Computed properties of Cd4ZnSe2S3 (P1)

Cd4ZnSe2S3 was derived from Cd4ZnS5 (I-4; itself made from CdS by substitution) by replacing 40% of the S by Se in an ordered pattern.

Method
We optimised the atoms and lattice with plane-wave HSE06 in VASP. For comparison we relaxed it with r2SCAN (VASP) and the machine-learned potential PET-OMat-S.

Computing times, on virtual CPUs of a shared AMD EPYC server
Method | k-points | One run
HSE06 (VASP) | 3×3×3 | not given
r2SCAN (VASP) | 5×5×5 | not given
GLLB-SC (GPAW) | 5×5×5 | 3 min on 4 CPUs
B1WC (VASP) | 3×3×3 | not given
PET-OMat-S | n/a | under 1 s on 1 CPU
One run is the wall time to compute the 10-atom cell from scratch, at fixed geometry with those k-points, plus any analysis of its bands, orbitals and charges, which differs between methods. Semilocal runs correct the energies, forces and stresses of HSE06 (VASP) for a coarse k-mesh, and a single run's time leaves them out.

The formation energy's elemental references include the S8 molecule. The HSE06 k-mesh is coarse, which can put its gap about 0.05 eV off.

Structure
The crystal is triclinic, P1 (No. 1), with a = 5.898 Å, b = 7.199 Å, c = 7.221 Å, α = 80.4°, β = 66.1°, γ = 65.9°. Its sites are Se (0.829, 0.596, 0.781), (0.997, 0.002, 0.002); S (0.391, 0.783, 0.403), (0.580, 0.217, 0.592), (0.206, 0.401, 0.220); Zn (0.266, 0.497, 0.490); Cd (0.455, 0.903, 0.686), (0.049, 0.104, 0.314), (0.629, 0.308, 0.898), (0.849, 0.688, 0.114).

Properties
Property | HSE06 | r2SCAN | PET-OMat-S
Band gap (eV) | 1.96 | 1.42 | n/a
Formation energy (eV/atom) | −0.772 | −0.801 | −0.658
Volume per atom (Å³) | 25.59 | 25.41 | 26.22
Bulk modulus (GPa) | n/a | n/a | 52
Harmonic-mean electron mass (m_e) | n/a | 0.132 | n/a

In HSE06 the gap is direct; the valence edge is mainly Se p and S p; the conduction edge is mainly Cd s and S s. PBEsol in the program VASP disagrees on the band gap, giving 0.88 eV.

Stability
At 0 K, PET-OMat-S finds no imaginary vibration in a supercell of 80 atoms. Its HSE06 energy of mixing from Cd4ZnS5 and Cd4ZnSe5 in the I-4 structure is +4 meV/atom.